Crystal record: Li4BaNaSi2 (P21/m)

Li4BaNaSi2 was modelled from Li2BaSi (Pmmn) by making a 2 + 2 superlattice of Ba and Na (100) planes.

The geometry is from PBE (VASP, 520 eV cutoff) under symmetry constraints. Values from the machine-learned potential PET-MAD-S 1.6 follow a separate relaxation.

Computing times, on virtual CPUs of a shared server
Method | k-points | One run
PBE (VASP) | 6×5×4 | 2.7 min on 4 CPUs
PET-MAD-S 1.6 | n/a | under 1 s on 1 CPU
One run is the wall time to compute the 16-atom cell from scratch, at fixed geometry with those k-points, plus any analysis of its bands, orbitals and charges, which differs between methods.

The density of states is a broadened average over interpolated bands, and can be 20% or more from the value at the Fermi level itself. The orbitals' densities at the program's own Fermi level add up to more than the PBE density of states. Two such values in three are over 10% too low, and some by half.

Monoclinic, P21/m (No. 11), with a = 6.346 Å, b = 6.428 Å, c = 9.054 Å, β = 90.4°
Li 4f (0.403, 0.051, 0.379), 4f (0.605, 0.529, 0.130)
Si 2e (0.314, 1/4, 0.628), 2e (0.298, 1/4, 0.120)
Na 2e (0.087, 3/4, 0.612)
Ba 2e (0.100, 3/4, 0.144)

Method | Formation energy (eV/atom) | Volume per atom (Å³) | Bulk modulus (GPa) | Density of states within 0.4 eV of E_F (states/eV per atom)
PBE | −0.154 | 23.08 | n/a | 0.43
PET-MAD-S 1.6 | −0.199 | 22.55 | 24 | n/a

It has no band gap in PBE, and the states at the Fermi level are mainly Si p.

At 0 K, PET-MAD-S 1.6 finds no imaginary vibration in a supercell of 64 atoms.